Crystal record: SmAgO3 (Pm-3m)

This crystal was derived from LaCuO3 (Pm-3m) by replacing La by Sm, then replacing Cu by Ag.

The geometry is from PBEsol (VASP, 520 eV cutoff) under symmetry constraints. Values from the machine-learned potential PET-OMat-S follow a separate relaxation.

Computing times, on virtual CPUs of a shared AMD EPYC server
Method | k-points | One run
PBEsol (VASP) | 10×10×10 | 2 min on 2 CPUs
PET-OMat-S | n/a | under 1 s on 1 CPU
One run is the wall time to compute the 5-atom cell from scratch, at fixed geometry with those k-points, plus any analysis of its bands, orbitals and charges, which differs between methods.

A machine-learned potential finds that this structure, once disturbed, distorts and gains at least 356 meV per atom. PBEsol often misses the gap of magnetic compounds like this one. PBEsol: Without U the 4f levels lie too near the Fermi level. The density of states is a broadened average over interpolated bands, and can be 20% or more from the value at the Fermi level itself. The spins were started parallel, and another order may lie lower.

Property | Method and value
Formation energy (eV/atom) | PBEsol gives −1.365
Spin moment per atom (μB) | PBEsol gives 1.06
Volume per atom (Å³) | PBEsol gives 12.75, PET-OMat-S gives 13.32
Bulk modulus (GPa) | PET-OMat-S gives 152
Density of states at E_F (states/eV per atom) | PBEsol gives 1.71

It has no band gap in PBEsol, and the states at the Fermi level are mainly Sm f.

At 0 K, PET-OMat-S finds it unstable, with imaginary vibration at the zone centre (down to 173i cm⁻¹).

The crystal is cubic, Pm-3m (No. 221), with a = 3.994 Å. Its sites are O 3d (0, 0, 1/2); Ag 1a (0, 0, 0); Sm 1b (1/2, 1/2, 1/2).